Relaxed structures: Mn2Fe2CoNi11

In Mn2Fe2CoNi11, one Fe atom in 4 was replaced by Cr or Cu. All runs used one cell of 32 atoms, in which the atoms and the lattice relaxed.

Mn2Fe2CoNi11 (Pmmm), spin-polarized, relaxed in PBEsol:
{"group": "Pmmm", "cell": {"a": 3.491, "b": 6.983, "c": 7.032}, "sites": [["Co", "1b", 0.5, 0, 0], ["Fe", "2m", 0, 0.2477, 0], ["Mn", "2n", 0, 0.2501, 0.5], ["Ni", "1d", 0.5, 0, 0.5], ["Ni", "1f", 0.5, 0.5, 0], ["Ni", "1h", 0.5, 0.5, 0.5], ["Ni", "2q", 0, 0, 0.2463], ["Ni", "2r", 0, 0.5, 0.2465], ["Ni", "4v", 0.5, 0.2502, 0.2464]]}

Cr substituting for Fe in Mn2Fe2CoNi11 (Pmmm), 1 in 4, spin-polarized, relaxed in PBEsol:
{"group": "Cmm2", "cell": {"a": 6.973, "b": 14.067, "c": 6.972}, "sites": [["Co", "4d", 0.2481, 0, 0.9982], ["Cr", "2a", 0, 0, 0.755], ["Fe", "2a", 0, 0, 0.2472], ["Fe", "2b", 0, 0.5, 0.2471], ["Fe", "2b", 0, 0.5, 0.7527], ["Mn", "4e", 0, 0.25, 0.7499], ["Mn", "4e", 0, 0.25, 0.2501], ["Ni", "4c", 0.25, 0.25, 0.5002], ["Ni", "4c", 0.25, 0.25, 0.9999], ["Ni", "4d", 0.249, 0, 0.5009], ["Ni", "4e", 0, 0.1229, 0.5011], ["Ni", "4e", 0, 0.1234, 0.9991], ["Ni", "4e", 0, 0.3769, 0.4998], ["Ni", "4e", 0, 0.377, 0], ["Ni", "8f", 0.2494, 0.1231, 0.7497], ["Ni", "8f", 0.2499, 0.377, 0.2502]]}

Cu substituting for Fe in Mn2Fe2CoNi11 (Pmmm), 1 in 4, spin-polarized, relaxed in PBEsol:
{"group": "Cmm2", "cell": {"a": 6.98, "b": 14.042, "c": 6.986}, "sites": [["Co", "4d", 0.2496, 0.5, 0.0005], ["Cu", "2a", 0, 0, 0.7495], ["Fe", "2a", 0, 0, 0.2486], ["Fe", "2b", 0, 0.5, 0.2483], ["Fe", "2b", 0, 0.5, 0.7516], ["Mn", "4e", 0, 0.2492, 0.2501], ["Mn", "4e", 0, 0.2506, 0.75], ["Ni", "4c", 0.25, 0.25, 0.0002], ["Ni", "4c", 0.25, 0.25, 0.4998], ["Ni", "4d", 0.2491, 0.5, 0.4992], ["Ni", "4e", 0, 0.1235, 0.0011], ["Ni", "4e", 0, 0.1241, 0.4989], ["Ni", "4e", 0, 0.3766, 0.4998], ["Ni", "4e", 0, 0.3771, 0.0003], ["Ni", "8f", 0.2488, 0.3762, 0.7502], ["Ni", "8f", 0.2497, 0.3768, 0.2503]]}
